Relaxed structures: ScTiCu4In2

In ScTiCu4In2, every Sc atom was replaced by Mg, Zr or Hf. Each began in the structure of ScTiCu4In2, and the atoms and the lattice relaxed within its symmetry.

ScTiCu4In2 (P4/mmm), relaxed in AM05 (VASP):
{"group": "P4/mmm", "cell": {"a": 4.419, "c": 6.224}, "sites": [["Cu", "4i", 0, 0.5, 0.2606], ["In", "1b", 0, 0, 0.5], ["In", "1c", 0.5, 0.5, 0], ["Sc", "1a", 0, 0, 0], ["Ti", "1d", 0.5, 0.5, 0.5]]}

ScTiCu4In2 (P4/mmm), relaxed in OFR2 (VASP):
{"group": "P4/mmm", "cell": {"a": 4.423, "c": 6.232}, "sites": [["Cu", "4i", 0, 0.5, 0.2617], ["In", "1b", 0, 0, 0.5], ["In", "1c", 0.5, 0.5, 0], ["Sc", "1a", 0, 0, 0], ["Ti", "1d", 0.5, 0.5, 0.5]]}

ScTiCu4In2 (P4/mmm), relaxed in SCAN (VASP):
{"group": "P4/mmm", "cell": {"a": 4.408, "c": 6.255}, "sites": [["Cu", "4i", 0, 0.5, 0.2608], ["In", "1b", 0, 0, 0.5], ["In", "1c", 0.5, 0.5, 0], ["Sc", "1a", 0, 0, 0], ["Ti", "1d", 0.5, 0.5, 0.5]]}

ScTiCu4In2 (P4/mmm), relaxed in HSEsol (our DFT code):
{"group": "P4/mmm", "cell": {"a": 4.401, "c": 6.261}, "sites": [["Cu", "4i", 0, 0.5, 0.2615], ["In", "1b", 0, 0, 0.5], ["In", "1c", 0.5, 0.5, 0], ["Sc", "1a", 0, 0, 0], ["Ti", "1d", 0.5, 0.5, 0.5]]}

ScTiCu4In2 (P4/mmm), relaxed in HSE06 (our DFT code):
{"group": "P4/mmm", "cell": {"a": 4.452, "c": 6.337}, "sites": [["Cu", "4i", 0, 0.5, 0.2617], ["In", "1b", 0, 0, 0.5], ["In", "1c", 0.5, 0.5, 0], ["Sc", "1a", 0, 0, 0], ["Ti", "1d", 0.5, 0.5, 0.5]]}

ScTiCu4In2 (P4/mmm), relaxed in LDA (SIESTA):
{"group": "P4/mmm", "cell": {"a": 4.357, "c": 6.136}, "sites": [["Cu", "4i", 0, 0.5, 0.2584], ["In", "1b", 0, 0, 0.5], ["In", "1c", 0.5, 0.5, 0], ["Sc", "1a", 0, 0, 0], ["Ti", "1d", 0.5, 0.5, 0.5]]}

MgTiCu4In2 (P4/mmm), relaxed in AM05 (VASP):
{"group": "P4/mmm", "cell": {"a": 4.397, "c": 6.229}, "sites": [["Cu", "4i", 0, 0.5, 0.2605], ["In", "1b", 0, 0, 0.5], ["In", "1c", 0.5, 0.5, 0], ["Mg", "1a", 0, 0, 0], ["Ti", "1d", 0.5, 0.5, 0.5]]}

MgTiCu4In2 (P4/mmm), relaxed in OFR2 (VASP):
{"group": "P4/mmm", "cell": {"a": 4.392, "c": 6.235}, "sites": [["Cu", "4i", 0, 0.5, 0.2606], ["In", "1b", 0, 0, 0.5], ["In", "1c", 0.5, 0.5, 0], ["Mg", "1a", 0, 0, 0], ["Ti", "1d", 0.5, 0.5, 0.5]]}

MgTiCu4In2 (P4/mmm), relaxed in SCAN (VASP):
{"group": "P4/mmm", "cell": {"a": 4.38, "c": 6.242}, "sites": [["Cu", "4i", 0, 0.5, 0.2606], ["In", "1b", 0, 0, 0.5], ["In", "1c", 0.5, 0.5, 0], ["Mg", "1a", 0, 0, 0], ["Ti", "1d", 0.5, 0.5, 0.5]]}

MgTiCu4In2 (P4/mmm), relaxed in HSEsol (our DFT code):
{"group": "P4/mmm", "cell": {"a": 4.386, "c": 6.237}, "sites": [["Cu", "4i", 0, 0.5, 0.2604], ["In", "1b", 0, 0, 0.5], ["In", "1c", 0.5, 0.5, 0], ["Mg", "1a", 0, 0, 0], ["Ti", "1d", 0.5, 0.5, 0.5]]}

ZrTiCu4In2 (P4/mmm), relaxed in PBEsol (our DFT code):
{"group": "P4/mmm", "cell": {"a": 4.414, "c": 6.285}, "sites": [["Cu", "4i", 0, 0.5, 0.263], ["In", "1b", 0, 0, 0.5], ["In", "1c", 0.5, 0.5, 0], ["Ti", "1d", 0.5, 0.5, 0.5], ["Zr", "1a", 0, 0, 0]]}

ZrTiCu4In2 (P4/mmm), relaxed in AM05 (VASP):
{"group": "P4/mmm", "cell": {"a": 4.414, "c": 6.289}, "sites": [["Cu", "4i", 0, 0.5, 0.2627], ["In", "1b", 0, 0, 0.5], ["In", "1c", 0.5, 0.5, 0], ["Ti", "1d", 0.5, 0.5, 0.5], ["Zr", "1a", 0, 0, 0]]}

ZrTiCu4In2 (P4/mmm), relaxed in OFR2 (VASP):
{"group": "P4/mmm", "cell": {"a": 4.421, "c": 6.295}, "sites": [["Cu", "4i", 0, 0.5, 0.2637], ["In", "1b", 0, 0, 0.5], ["In", "1c", 0.5, 0.5, 0], ["Ti", "1d", 0.5, 0.5, 0.5], ["Zr", "1a", 0, 0, 0]]}

ZrTiCu4In2 (P4/mmm), relaxed in SCAN (VASP):
{"group": "P4/mmm", "cell": {"a": 4.414, "c": 6.296}, "sites": [["Cu", "4i", 0, 0.5, 0.2616], ["In", "1b", 0, 0, 0.5], ["In", "1c", 0.5, 0.5, 0], ["Ti", "1d", 0.5, 0.5, 0.5], ["Zr", "1a", 0, 0, 0]]}

ZrTiCu4In2 (P4/mmm), relaxed in HSEsol (our DFT code):
{"group": "P4/mmm", "cell": {"a": 4.408, "c": 6.286}, "sites": [["Cu", "4i", 0, 0.5, 0.2638], ["In", "1b", 0, 0, 0.5], ["In", "1c", 0.5, 0.5, 0], ["Ti", "1d", 0.5, 0.5, 0.5], ["Zr", "1a", 0, 0, 0]]}

ZrTiCu4In2 (P4/mmm), relaxed in HSE06 (our DFT code):
{"group": "P4/mmm", "cell": {"a": 4.455, "c": 6.358}, "sites": [["Cu", "4i", 0, 0.5, 0.2635], ["In", "1b", 0, 0, 0.5], ["In", "1c", 0.5, 0.5, 0], ["Ti", "1d", 0.5, 0.5, 0.5], ["Zr", "1a", 0, 0, 0]]}

HfTiCu4In2 (P4/mmm), relaxed in PBEsol (our DFT code):
{"group": "P4/mmm", "cell": {"a": 4.405, "c": 6.266}, "sites": [["Cu", "4i", 0, 0.5, 0.2585], ["Hf", "1a", 0, 0, 0], ["In", "1b", 0, 0, 0.5], ["In", "1c", 0.5, 0.5, 0], ["Ti", "1d", 0.5, 0.5, 0.5]]}

HfTiCu4In2 (P4/mmm), relaxed in AM05 (VASP):
{"group": "P4/mmm", "cell": {"a": 4.403, "c": 6.265}, "sites": [["Cu", "4i", 0, 0.5, 0.2577], ["Hf", "1a", 0, 0, 0], ["In", "1b", 0, 0, 0.5], ["In", "1c", 0.5, 0.5, 0], ["Ti", "1d", 0.5, 0.5, 0.5]]}

HfTiCu4In2 (P4/mmm), relaxed in OFR2 (VASP):
{"group": "P4/mmm", "cell": {"a": 4.407, "c": 6.274}, "sites": [["Cu", "4i", 0, 0.5, 0.2578], ["Hf", "1a", 0, 0, 0], ["In", "1b", 0, 0, 0.5], ["In", "1c", 0.5, 0.5, 0], ["Ti", "1d", 0.5, 0.5, 0.5]]}

HfTiCu4In2 (P4/mmm), relaxed in SCAN (VASP):
{"group": "P4/mmm", "cell": {"a": 4.393, "c": 6.268}, "sites": [["Cu", "4i", 0, 0.5, 0.2599], ["Hf", "1a", 0, 0, 0], ["In", "1b", 0, 0, 0.5], ["In", "1c", 0.5, 0.5, 0], ["Ti", "1d", 0.5, 0.5, 0.5]]}

HfTiCu4In2 (P4/mmm), relaxed in HSEsol (our DFT code):
{"group": "P4/mmm", "cell": {"a": 4.396, "c": 6.278}, "sites": [["Cu", "4i", 0, 0.5, 0.2593], ["Hf", "1a", 0, 0, 0], ["In", "1b", 0, 0, 0.5], ["In", "1c", 0.5, 0.5, 0], ["Ti", "1d", 0.5, 0.5, 0.5]]}

HfTiCu4In2 (P4/mmm), relaxed in HSE06 (our DFT code):
{"group": "P4/mmm", "cell": {"a": 4.445, "c": 6.352}, "sites": [["Cu", "4i", 0, 0.5, 0.2591], ["Hf", "1a", 0, 0, 0], ["In", "1b", 0, 0, 0.5], ["In", "1c", 0.5, 0.5, 0], ["Ti", "1d", 0.5, 0.5, 0.5]]}

HfTiCu4In2 (P4/mmm), relaxed in LDA (SIESTA):
{"group": "P4/mmm", "cell": {"a": 4.346, "c": 6.178}, "sites": [["Cu", "4i", 0, 0.5, 0.2573], ["Hf", "1a", 0, 0, 0], ["In", "1b", 0, 0, 0.5], ["In", "1c", 0.5, 0.5, 0], ["Ti", "1d", 0.5, 0.5, 0.5]]}
